Computed properties of CuAsF4 (Cmmm)

This crystal was built from AgSbF4 (Cmmm; itself made from MgF2 by substitution) by replacing Sb by As, then replacing Ag by Cu.

The geometry is from PBEsol (GPAW, 600 eV cutoff) under symmetry constraints. Values from the machine-learned potential PET-MAD-S 1.6 follow a separate relaxation.

Computing times, on virtual CPUs of a shared server
Method | k-points | One run
PBEsol (GPAW) | 7×7×12 | 4.3 min on 2 CPUs
PET-MAD-S 1.6 | n/a | under 1 s on 1 CPU
One run is the wall time to compute the 6-atom cell from scratch, at fixed geometry with those k-points, plus any analysis of its bands, orbitals and charges, which differs between methods.

A machine-learned potential finds that this structure, once disturbed, distorts and gains at least 143 meV per atom. The density of states is a broadened average over interpolated bands, and can be 20% or more from the value at the Fermi level itself. The orbitals' densities at the program's own Fermi level add up to more than the PBEsol density of states. Two such values in three are over 10% too low, and some by half.

The crystal is orthorhombic (Cmmm). Its primitive cell in extended XYZ format, in Å:
6
Lattice="3.3747 -3.5696 0 3.3747 3.5696 0 0 0 3.3295" pbc="T T T"
F 3.375 1.359 0
F 5.393 0 1.665
F 3.375 -1.359 0
F 1.357 0 1.665
Cu 0 0 0
As 3.375 0 1.665

Property | PBEsol | PET-MAD-S 1.6
Formation energy (eV/atom) | −1.499 | −1.633
Volume per atom (Å³) | 13.37 | 13.55
Bulk modulus (GPa) | n/a | 72
Density of states at E_F (states/eV per atom) | 0.41 | n/a

It has no band gap in PBEsol, and the states at the Fermi level are mainly Cu d.

At 0 K, PET-MAD-S 1.6 finds it unstable, with imaginary vibration at the zone centre (down to 299i cm⁻¹).